Relaxed structures: Cd7ZnSe5Te3

One point defect at a time was put into Cd7ZnSe5Te3: Zn-on-Te antisite (site 3 of 3); Te interstitial. The perfect cell has 32 atoms. Its lattice was held, and the atoms relaxed.

Cd7ZnSe5Te3 (Pm), relaxed in HSE06:
{"group": "Pm", "cell": {"a": 7.652, "b": 4.412, "c": 14.445, "beta": 90.12}, "sites": [["Cd", "1a", 0.3455, 0, 0.0043], ["Cd", "1a", 0.3494, 0, 0.5051], ["Cd", "1a", 0.6603, 0, 0.768], ["Cd", "1a", 0.6666, 0, 0.2432], ["Cd", "1b", 0.1638, 0.5, 0.2386], ["Cd", "1b", 0.1762, 0.5, 0.7448], ["Cd", "1b", 0.8175, 0.5, 0.4924], ["Se", "1a", 0.3343, 0, 0.1874], ["Se", "1a", 0.3425, 0, 0.6904], ["Se", "1a", 0.6652, 0, 0.4286], ["Se", "1a", 0.6812, 0, 0.9527], ["Se", "1b", 0.8294, 0.5, 0.1791], ["Te", "1b", 0.1516, 0.5, 0.9406], ["Te", "1b", 0.1669, 0.5, 0.4344], ["Te", "1b", 0.8262, 0.5, 0.6875], ["Zn", "1b", 0.8235, 0.5, 0.0065]]}

Cd7ZnSe5Te3 (Pm), relaxed in PBEsol:
{"group": "Pm", "cell": {"a": 7.562, "b": 4.363, "c": 14.3, "beta": 90.12}, "sites": [["Cd", "1a", 0.3456, 0, 0.004], ["Cd", "1a", 0.3498, 0, 0.5056], ["Cd", "1a", 0.6607, 0, 0.7692], ["Cd", "1a", 0.6668, 0, 0.2428], ["Cd", "1b", 0.1632, 0.5, 0.2387], ["Cd", "1b", 0.1759, 0.5, 0.7444], ["Cd", "1b", 0.817, 0.5, 0.4925], ["Se", "1a", 0.3339, 0, 0.1872], ["Se", "1a", 0.3433, 0, 0.6905], ["Se", "1a", 0.6652, 0, 0.4281], ["Se", "1a", 0.6826, 0, 0.9536], ["Se", "1b", 0.8291, 0.5, 0.1785], ["Te", "1b", 0.1508, 0.5, 0.9402], ["Te", "1b", 0.1669, 0.5, 0.4344], ["Te", "1b", 0.8253, 0.5, 0.6874], ["Zn", "1b", 0.8237, 0.5, 0.0062]]}

Cd7ZnSe5Te3 (Pm), relaxed in r2SCAN+D3(BJ):
{"group": "Pm", "cell": {"a": 7.587, "b": 4.375, "c": 14.354, "beta": 90.14}, "sites": [["Cd", "1a", 0.1633, 0, 0.2386], ["Cd", "1a", 0.1749, 0, 0.7441], ["Cd", "1a", 0.8167, 0, 0.492], ["Cd", "1b", 0.3459, 0.5, 0.004], ["Cd", "1b", 0.3505, 0.5, 0.5061], ["Cd", "1b", 0.6604, 0.5, 0.7701], ["Cd", "1b", 0.6671, 0.5, 0.2424], ["Se", "1a", 0.8294, 0, 0.1782], ["Se", "1b", 0.334, 0.5, 0.1872], ["Se", "1b", 0.3432, 0.5, 0.6908], ["Se", "1b", 0.6651, 0.5, 0.4275], ["Se", "1b", 0.6833, 0.5, 0.9543], ["Te", "1a", 0.1505, 0, 0.9401], ["Te", "1a", 0.1672, 0, 0.4344], ["Te", "1a", 0.8241, 0, 0.687], ["Zn", "1a", 0.8243, 0, 0.0066]]}

A neutral Zn-on-Te antisite (site 3 of 3) in Cd7ZnSe5Te3 (Pm), 32-atom cell, relaxed in HSE06:
32
Lattice="0 -8.8231 0 7.6523 -4.4116 0.0082 0.0154 4.4116 14.4454" pbc="T T T"
Cd 5.197 -8.691 0.029
Cd 5.197 -4.544 0.029
Zn 1.404 -6.617 0.112
Zn 1.38 -2.206 0.127
Se 1.246 -6.617 2.612
Se 1.318 -2.206 2.634
Se 5.048 -8.766 2.691
Se 5.048 -4.468 2.691
Cd 6.312 -11.029 3.338
Cd 6.417 -6.617 3.492
Cd 2.5 -8.787 3.602
Cd 2.5 -4.447 3.602
Te 5.876 -2.206 6.154
Te 6.351 -6.617 6.309
Se 2.249 -4.57 6.317
Se 2.249 0.158 6.317
Cd 4.726 -8.69 7.238
Cd 4.726 -4.544 7.238
Cd 1.389 -2.206 7.213
Cd 0.727 -6.617 7.4
Se 5.158 -8.749 9.896
Se 5.158 -4.486 9.896
Cd 6.535 -2.206 9.89
Zn 1.586 -6.617 10.072
Te 1.605 -2.206 10.053
Cd 6.544 -6.617 10.765
Cd 2.894 -4.542 11.282
Cd 2.894 0.131 11.282
Te 6.72 -2.206 13.253
Te 6.565 -6.617 13.61
Se 2.574 -4.393 13.883
Se 2.574 -0.019 13.883

A neutral Zn-on-Te antisite (site 3 of 3) in Cd7ZnSe5Te3 (Pm), 32-atom cell, relaxed in PBEsol:
32
Lattice="0 -8.7256 0 7.5622 -4.3628 0.0077 0.0144 4.3628 14.2997" pbc="T T T"
Cd 5.13 -8.588 0.005
Cd 5.13 -4.501 0.005
Zn 1.379 -6.544 0.101
Zn 1.378 -2.181 0.123
Se 4.989 -8.664 2.648
Se 1.234 -6.544 2.572
Se 4.989 -4.424 2.648
Se 1.308 -2.181 2.602
Cd 6.24 -10.907 3.298
Cd 6.347 -6.544 3.467
Cd 2.473 -8.687 3.574
Cd 2.473 -4.402 3.574
Te 5.802 -2.181 6.087
Te 6.288 -6.544 6.256
Se 2.209 -4.544 6.259
Se 2.209 0.181 6.259
Cd 1.4 -2.181 7.128
Cd 4.666 -8.595 7.174
Cd 4.666 -4.493 7.174
Cd 0.691 -6.544 7.393
Se 5.096 -8.663 9.804
Se 5.096 -4.425 9.804
Te 1.592 -2.181 9.942
Cd 6.498 -2.181 9.893
Zn 1.601 -6.544 9.964
Cd 6.461 -6.544 10.64
Cd 2.83 -4.498 11.151
Cd 2.83 0.136 11.151
Te 6.661 -2.181 13.08
Te 6.485 -6.544 13.461
Se 2.529 -4.345 13.74
Se 2.529 -0.018 13.74

A neutral Zn-on-Te antisite (site 3 of 3) in Cd7ZnSe5Te3 (Pm), 32-atom cell, relaxed in r2SCAN:
32
Lattice="0 -8.8048 0 7.6339 -4.4024 0.009 0.0169 4.4024 14.4284" pbc="T T T"
Cd 5.174 -8.668 0.016
Cd 5.174 -4.539 0.016
Zn 1.391 -6.604 0.105
Zn 1.385 -2.201 0.132
Se 1.245 -6.604 2.591
Se 1.321 -2.201 2.622
Se 5.035 -8.744 2.679
Se 5.035 -4.463 2.679
Cd 6.299 -11.006 3.325
Cd 6.408 -6.604 3.492
Cd 2.496 -8.765 3.602
Cd 2.496 -4.442 3.602
Te 5.868 -2.201 6.143
Te 6.347 -6.604 6.306
Se 2.237 -4.576 6.312
Se 2.237 0.174 6.312
Cd 4.714 -8.673 7.234
Cd 4.714 -4.534 7.234
Cd 1.408 -2.201 7.203
Cd 0.714 -6.604 7.445
Se 5.149 -8.734 9.89
Se 5.149 -4.473 9.89
Cd 6.541 -2.201 9.946
Te 1.626 -2.201 10.043
Zn 1.58 -6.604 10.051
Cd 6.542 -6.604 10.737
Cd 2.869 -4.58 11.258
Cd 2.869 0.178 11.258
Te 6.72 -2.201 13.225
Te 6.549 -6.604 13.588
Se 2.553 -4.384 13.866
Se 2.553 -0.018 13.866

A neutral Zn-on-Te antisite (site 3 of 3) in Cd7ZnSe5Te3 (Pm), 32-atom cell, relaxed in r2SCAN+D3(BJ):
32
Lattice="0 -8.7502 0 7.5865 -4.3751 0.0095 0.0178 4.3751 14.3544" pbc="T T T"
Cd 5.149 -8.606 0.009
Cd 5.149 -4.52 0.009
Zn 1.381 -6.563 0.102
Zn 1.389 -2.188 0.131
Se 1.24 -6.563 2.576
Se 1.319 -2.188 2.609
Se 5.007 -8.684 2.661
Se 5.007 -4.441 2.661
Cd 6.262 -10.938 3.302
Cd 6.378 -6.563 3.484
Cd 2.484 -8.709 3.59
Cd 2.484 -4.416 3.59
Te 5.796 -2.188 6.102
Te 6.316 -6.563 6.283
Se 2.204 -4.561 6.28
Se 2.204 0.186 6.28
Cd 4.669 -8.609 7.202
Cd 4.669 -4.517 7.202
Cd 1.414 -2.188 7.176
Cd 0.67 -6.563 7.412
Se 5.12 -8.672 9.841
Se 5.12 -4.453 9.841
Cd 6.492 -2.188 9.916
Zn 1.564 -6.563 9.975
Te 1.65 -2.188 9.999
Cd 6.528 -6.563 10.674
Cd 2.852 -4.582 11.207
Cd 2.852 0.207 11.207
Te 6.695 -2.188 13.132
Te 6.51 -6.563 13.513
Se 2.54 -4.358 13.8
Se 2.54 -0.017 13.8

A neutral Te interstitial in Cd7ZnSe5Te3 (Pm), 32-atom cell, relaxed in HSE06:
33
Lattice="0 -8.8231 0 7.6523 -4.4116 0.0082 0.0154 4.4116 14.4454" pbc="T T T"
Cd 5.06 -8.918 0.133
Zn 1.398 -6.623 0.083
Cd 5.087 -4.452 0.148
Se 1.218 -2.542 2.426
Se 1.376 -6.672 2.535
Se 5.087 -8.994 2.761
Se 5.206 -4.504 2.789
Cd 2.447 -9.112 3.059
Cd 6.525 -11.121 3.538
Cd 6.398 -6.776 3.548
Cd 2.654 -4.522 3.538
Se 1.167 -0.242 5.409
Te 3.303 -7.746 5.939
Se 2.798 -4.028 6.181
Te 6.354 -6.7 6.397
Te 6.6 -2.104 6.387
Cd 1.419 -2.104 7.191
Cd 1.567 -6.067 7.335
Cd 5.194 -4.343 7.298
Cd 5.099 -8.992 7.614
Se 5.079 -4.388 9.986
Te 1.429 -2.139 9.963
Te 1.373 -6.527 10.066
Se 5.164 0.028 10.188
Cd 6.408 -6.52 10.809
Cd 6.348 -2.247 10.863
Cd 2.694 0.067 11.103
Cd 2.69 -4.347 11.193
Te 6.566 -6.674 13.613
Te 6.498 -2.283 13.645
Se 2.558 -0.07 13.738
Se 2.491 -4.477 13.831
Zn 1.372 2.048 14.439

A neutral Te interstitial in Cd7ZnSe5Te3 (Pm), 32-atom cell, relaxed in PBEsol:
33
Lattice="0 -8.7256 0 7.5622 -4.3628 0.0077 0.0144 4.3628 14.2997" pbc="T T T"
Cd 5.009 -8.832 0.143
Zn 1.384 -6.551 0.081
Cd 5.037 -4.405 0.15
Se 1.211 -2.55 2.393
Se 1.38 -6.623 2.507
Se 5.048 -8.902 2.75
Se 5.169 -4.462 2.77
Cd 2.434 -9.05 3.032
Cd 6.473 -11.007 3.524
Cd 6.355 -6.701 3.535
Cd 2.641 -4.503 3.502
Se 1.048 -0.194 5.306
Te 3.28 -7.641 5.829
Se 2.766 -3.947 6.103
Te 6.531 -2.061 6.342
Te 6.263 -6.658 6.356
Cd 1.442 -1.992 7.095
Cd 5.136 -4.293 7.205
Cd 1.578 -5.979 7.264
Cd 4.949 -8.935 7.563
Te 1.419 -2.117 9.843
Se 4.99 -4.334 9.867
Te 1.346 2.268 9.961
Se 5.09 0.042 10.106
Cd 6.335 -6.424 10.679
Cd 6.254 -2.223 10.744
Cd 2.644 0.064 11.013
Cd 2.643 -4.304 11.102
Te 6.5 -6.606 13.459
Te 6.424 -2.266 13.502
Se 2.527 -0.074 13.618
Se 2.457 -4.434 13.714
Zn 1.357 2.028 14.284

A neutral Te interstitial in Cd7ZnSe5Te3 (Pm), 32-atom cell, relaxed in r2SCAN:
33
Lattice="0 -8.8048 0 7.6339 -4.4024 0.009 0.0169 4.4024 14.4284" pbc="T T T"
Cd 5.052 -8.911 0.133
Zn 1.395 -6.61 0.082
Cd 5.083 -4.447 0.156
Se 1.219 -2.556 2.412
Se 1.392 -6.663 2.516
Se 5.094 -8.991 2.759
Se 5.215 -4.509 2.796
Cd 2.457 -9.11 3.035
Cd 6.535 -11.113 3.544
Cd 2.662 -4.52 3.529
Cd 6.403 -6.777 3.572
Se 1.11 -0.228 5.353
Te 3.281 -7.737 5.922
Se 2.8 -3.976 6.157
Te 6.313 -6.718 6.423
Te 6.578 -2.072 6.391
Cd 1.417 -2.048 7.167
Cd 1.574 -6.016 7.314
Cd 5.191 -4.329 7.277
Cd 5.011 -9.008 7.644
Te 1.441 -2.124 9.938
Te 1.372 -6.507 10.042
Se 5.052 -4.374 9.965
Se 5.152 0.037 10.204
Cd 6.404 -6.486 10.781
Cd 6.332 -2.247 10.844
Cd 2.683 0.079 11.112
Cd 2.678 -4.335 11.201
Te 6.566 -6.668 13.588
Te 6.49 -2.287 13.626
Se 2.552 -0.075 13.738
Se 2.478 -4.478 13.834
Zn 1.366 2.032 14.423

A neutral Te interstitial in Cd7ZnSe5Te3 (Pm), 32-atom cell, relaxed in r2SCAN+D3(BJ):
33
Lattice="0 -8.7502 0 7.5865 -4.3751 0.0095 0.0178 4.3751 14.3544" pbc="T T T"
Cd 5.027 -8.866 0.139
Zn 1.387 -6.571 0.077
Cd 5.059 -4.427 0.166
Se 1.2 -2.564 2.4
Se 1.391 -6.632 2.5
Se 5.064 -8.954 2.754
Se 5.195 -4.498 2.793
Cd 2.44 -9.078 3.008
Cd 6.508 -11.059 3.54
Cd 2.652 -4.504 3.513
Cd 6.364 -6.756 3.58
Se 1.076 -0.198 5.309
Te 3.25 -7.657 5.867
Se 2.805 -3.909 6.115
Te 6.293 -6.708 6.417
Te 6.527 -2.038 6.368
Cd 1.439 -1.982 7.137
Cd 5.182 -4.315 7.225
Cd 1.56 -5.925 7.266
Cd 4.911 -8.965 7.61
Se 5.007 -4.349 9.9
Te 1.445 -2.105 9.891
Te 1.362 -6.466 9.975
Se 5.118 0.041 10.153
Cd 6.368 -6.438 10.712
Cd 6.289 -2.239 10.775
Cd 2.668 0.09 11.071
Cd 2.657 -4.315 11.154
Te 6.53 -6.636 13.507
Te 6.448 -2.281 13.547
Se 2.542 -0.076 13.679
Se 2.463 -4.458 13.772
Zn 1.355 2.02 14.346
